Relaxed structures: Au5Sn

One point defect at a time was put into Au5Sn: Au-on-Sn antisite; Au vacancy (next to 9 Au and 3 Sn). The perfect cell has 24 atoms. Its lattice was held, and the atoms relaxed.

A neutral Au-on-Sn antisite in Au5Sn (R32), 24-atom cell, relaxed in PBE (Quantum ESPRESSO):
{"group": "R32", "cell": {"a": 10.374, "c": 14.56}, "sites": [["Au", "3a", 0, 0, 0], ["Au", "6c", 0, 0, 0.3303], ["Au", "9e", 0, 0.1643, 0.5], ["Au", "9e", 0, 0.6628, 0.5], ["Au", "18f", 0.0021, 0.1681, 0.834], ["Au", "18f", 0.0043, 0.5019, 0.6689], ["Sn", "9d", 0, 0.4999, 0]]}

A neutral Au vacancy (next to 9 Au and 3 Sn) in Au5Sn (R32), 24-atom cell, relaxed in PBE (Quantum ESPRESSO):
{"group": "R3", "cell": {"a": 10.374, "c": 14.56}, "sites": [["Au", "3a", 0, 0, 0.3299], ["Au", "9b", 0.0002, 0.6686, 0.8339], ["Au", "9b", 0.0004, 0.4999, 0.6708], ["Au", "9b", 0.0012, 0.1626, 0.5005], ["Au", "9b", 0.0035, 0.1659, 0.8316], ["Au", "9b", 0.0098, 0.5083, 0.3312], ["Au", "9b", 0.1672, 0.4946, 0.8336], ["Sn", "3a", 0, 0, 0.9996], ["Sn", "9b", 0.1673, 0.3435, 0.3317]]}
